Relaxed structures: Cr23C6

In Cr23C6, one Cr atom in 23 (12-fold site) was replaced by Be, Ca or Zr. All runs used one cell of 29 atoms, in which the atoms and the lattice relaxed.

Cr23C6 (Fm-3m), relaxed in HSEsol:
{"group": "Fm-3m", "cell": {"a": 10.324}, "sites": [["C", "24e", 0, 0, 0.2776], ["Cr", "4a", 0, 0, 0], ["Cr", "8c", 0.25, 0.25, 0.25], ["Cr", "32f", 0.1193, 0.1193, 0.3807], ["Cr", "48h", 0, 0.1715, 0.1715]]}

Be substituting for Cr (12-fold site) in Cr23C6 (Fm-3m), 1 in 23, relaxed in r2SCAN:
{"group": "Fm-3m", "cell": {"a": 10.451}, "sites": [["Be", "4a", 0, 0, 0], ["C", "24e", 0, 0, 0.2802], ["Cr", "8c", 0.25, 0.25, 0.25], ["Cr", "32f", 0.1199, 0.1199, 0.3801], ["Cr", "48h", 0, 0.169, 0.169]]}

Be substituting for Cr (12-fold site) in Cr23C6 (Fm-3m), 1 in 23, relaxed in PBEsol:
{"group": "Fm-3m", "cell": {"a": 10.403}, "sites": [["Be", "4a", 0, 0, 0], ["C", "24e", 0, 0, 0.2781], ["Cr", "8c", 0.25, 0.25, 0.25], ["Cr", "32f", 0.1195, 0.1195, 0.3805], ["Cr", "48h", 0, 0.169, 0.169]]}

Be substituting for Cr (12-fold site) in Cr23C6 (Fm-3m), 1 in 23, relaxed in HSE06:
{"group": "Fm-3m", "cell": {"a": 10.366}, "sites": [["Be", "4a", 0, 0, 0], ["C", "24e", 0, 0, 0.2815], ["Cr", "8c", 0.25, 0.25, 0.25], ["Cr", "32f", 0.12, 0.12, 0.38], ["Cr", "48h", 0, 0.1704, 0.1704]]}

Ca substituting for Cr (12-fold site) in Cr23C6 (Fm-3m), 1 in 23, relaxed in r2SCAN:
{"group": "Fm-3m", "cell": {"a": 10.585}, "sites": [["C", "24e", 0, 0, 0.272], ["Ca", "4a", 0, 0, 0], ["Cr", "8c", 0.25, 0.25, 0.25], ["Cr", "32f", 0.1184, 0.1184, 0.3816], ["Cr", "48h", 0, 0.1788, 0.1788]]}

Ca substituting for Cr (12-fold site) in Cr23C6 (Fm-3m), 1 in 23, relaxed in PBEsol:
{"group": "Fm-3m", "cell": {"a": 10.527}, "sites": [["C", "24e", 0, 0, 0.2713], ["Ca", "4a", 0, 0, 0], ["Cr", "8c", 0.25, 0.25, 0.25], ["Cr", "32f", 0.1176, 0.1176, 0.3824], ["Cr", "48h", 0, 0.178, 0.178]]}

Ca substituting for Cr (12-fold site) in Cr23C6 (Fm-3m), 1 in 23, relaxed in HSE06:
{"group": "Fm-3m", "cell": {"a": 10.511}, "sites": [["C", "24e", 0, 0, 0.2725], ["Ca", "4a", 0, 0, 0], ["Cr", "8c", 0.25, 0.25, 0.25], ["Cr", "32f", 0.1191, 0.1191, 0.3809], ["Cr", "48h", 0, 0.18, 0.18]]}

Zr substituting for Cr (12-fold site) in Cr23C6 (Fm-3m), 1 in 23, relaxed in r2SCAN:
{"group": "Fm-3m", "cell": {"a": 10.577}, "sites": [["C", "24e", 0, 0, 0.2722], ["Cr", "8c", 0.25, 0.25, 0.25], ["Cr", "32f", 0.1184, 0.1184, 0.3816], ["Cr", "48h", 0, 0.1775, 0.1775], ["Zr", "4a", 0, 0, 0]]}

Zr substituting for Cr (12-fold site) in Cr23C6 (Fm-3m), 1 in 23, relaxed in PBEsol:
{"group": "Fm-3m", "cell": {"a": 10.523}, "sites": [["C", "24e", 0, 0, 0.2715], ["Cr", "8c", 0.25, 0.25, 0.25], ["Cr", "32f", 0.1176, 0.1176, 0.3824], ["Cr", "48h", 0, 0.1768, 0.1768], ["Zr", "4a", 0, 0, 0]]}

Zr substituting for Cr (12-fold site) in Cr23C6 (Fm-3m), 1 in 23, relaxed in HSE06:
{"group": "Fm-3m", "cell": {"a": 10.5}, "sites": [["C", "24e", 0, 0, 0.2714], ["Cr", "8c", 0.25, 0.25, 0.25], ["Cr", "32f", 0.1192, 0.1192, 0.3808], ["Cr", "48h", 0, 0.1791, 0.1791], ["Zr", "4a", 0, 0, 0]]}

Zr substituting for Cr (12-fold site) in Cr23C6 (Fm-3m), 1 in 23, relaxed in HSEsol:
{"group": "Fm-3m", "cell": {"a": 10.428}, "sites": [["C", "24e", 0, 0, 0.2712], ["Cr", "8c", 0.25, 0.25, 0.25], ["Cr", "32f", 0.1192, 0.1192, 0.3807], ["Cr", "48h", 0, 0.179, 0.179], ["Zr", "4a", 0, 0, 0]]}
